Fe3CoNi3 (Imm2)

The starting structure is that of Fe (Fm-3m), with 3/7 of the Fe replaced by Ni and 1/7 of the Fe replaced by Co in one ordered arrangement.

Method
PBEsol: plane-wave DFT, gave the structure
MACE-MPA-0: machine-learned potential, relaxed for itself

Computing times, on virtual CPUs of a shared Intel Xeon (Granite Rapids) server
Method | k-points | One run
PBEsol | 14×14×14 | 2.5 min on 16 CPUs
MACE-MPA-0 | n/a | under 1 s on 1 CPU
One run is the wall time to compute the 7-atom cell from scratch, at fixed geometry with those k-points, plus any analysis of its bands, orbitals and charges, which differs between methods.

The density of states is a broadened average over interpolated bands, and can be 20% or more from the value at the Fermi level itself. The spins were started parallel, and another order may lie lower.

Properties
Formation energy (eV/atom): PBEsol gives 0.009, MACE-MPA-0 gives 0.007
Spin moment per atom (μB): PBEsol gives 1.57
Volume per atom (Å³): PBEsol gives 10.75, MACE-MPA-0 gives 11.43
Bulk modulus (GPa): MACE-MPA-0 gives 170
Density of states at E_F (states/eV per atom): PBEsol gives 1.02

It has no band gap in PBEsol, and the states at the Fermi level are mainly Fe d and Ni d.

Stability
At 0 K, MACE-MPA-0 finds no imaginary vibration in a supercell of 56 atoms.

Structure
The crystal is orthorhombic (Imm2). Its primitive cell in extended XYZ format, in Å:
7
Lattice="-2.463 0 0 0 3.4777 0 1.2315 -1.7389 -8.7839" pbc="T T T"
Fe 0 0 -0.008
Fe -1.232 1.739 -3.713
Fe 0 0 -5.059
Co 0 0 -7.523
Ni -1.232 1.739 -1.245
Ni 0 0 -2.511
Ni -1.232 1.739 -6.292